Computed properties of In4Al3GaN2As6 (Cm)

This crystal was built from In2Al2NP3 (Pmm2; itself made from InP by substitution) by replacing P by As, then replacing 25% of the Al by Ga in an ordered pattern.

Method
The geometry is from r2SCAN (VASP, 520 eV cutoff) under symmetry constraints. Values from PBEsol (VASP) and the machine-learned potential PET-OMat-S follow a separate relaxation.

Computing times, on virtual CPUs of a shared Intel Xeon server
Method | k-points | One run
r2SCAN (VASP) | 5×5×4 | 3 min on 12 CPUs
PBEsol (VASP) | 5×5×4 | 3.2 min on 8 CPUs
HSE06 (VASP) | 6×6×4 | 80 min on 16 CPUs
PET-OMat-S | n/a | under 1 s on 1 CPU
One run is the wall time to compute the 16-atom cell from scratch, at fixed geometry with those k-points, plus any analysis of its bands, orbitals and charges, which differs between methods. HSE06 (VASP) takes its exact exchange from every second k-point along each axis.

The density of states is a broadened average over interpolated bands, and can be 20% or more from the value at the Fermi level itself.

Structure
The crystal is monoclinic (Cm). Its primitive cell in POSCAR format:
In4Al3GaN2As6
1.0
-5.4978 -3.9934 -0.0056
-5.4978 3.9934 -0.0056
-0.0081 0 -7.9157
N Ga Al As In
2 1 3 6 4
Direct
0.391 0.891 0.9964
0.8927 0.3927 0.9994
0.4896 0.9896 0.2093
0.9833 0.4833 0.2036
0.4858 0.9858 0.7954
0.985 0.485 0.7956
0.866 0.8606 0.228
0.3606 0.366 0.228
0.8619 0.8618 0.7724
0.3618 0.3619 0.7724
0.3877 0.8877 0.5013
0.8887 0.3887 0.4997
0.0365 0.0328 0.9988
0.5328 0.5365 0.9988
0.988 0.9887 0.5005
0.4887 0.488 0.5005

Properties
Property | Method and value
Formation energy (eV/atom) | r2SCAN gives −0.416, PBEsol gives −0.263, PET-OMat-S gives −0.276
Volume per atom (Å³) | r2SCAN gives 21.72, PBEsol gives 21.60, PET-OMat-S gives 22.45
Bulk modulus (GPa) | PET-OMat-S gives 66
Density of states within 0.4 eV of E_F (states/eV per atom) | r2SCAN gives 0.05, PBEsol gives 0.07

It has no band gap in r2SCAN, and the states at the Fermi level are mainly As p. It has none in HSE06 either. The tight-binding model GFN1-xTB has no result, as it failed a test of convergence.

Stability
At 0 K, PET-OMat-S finds no imaginary vibration in a supercell of 64 atoms.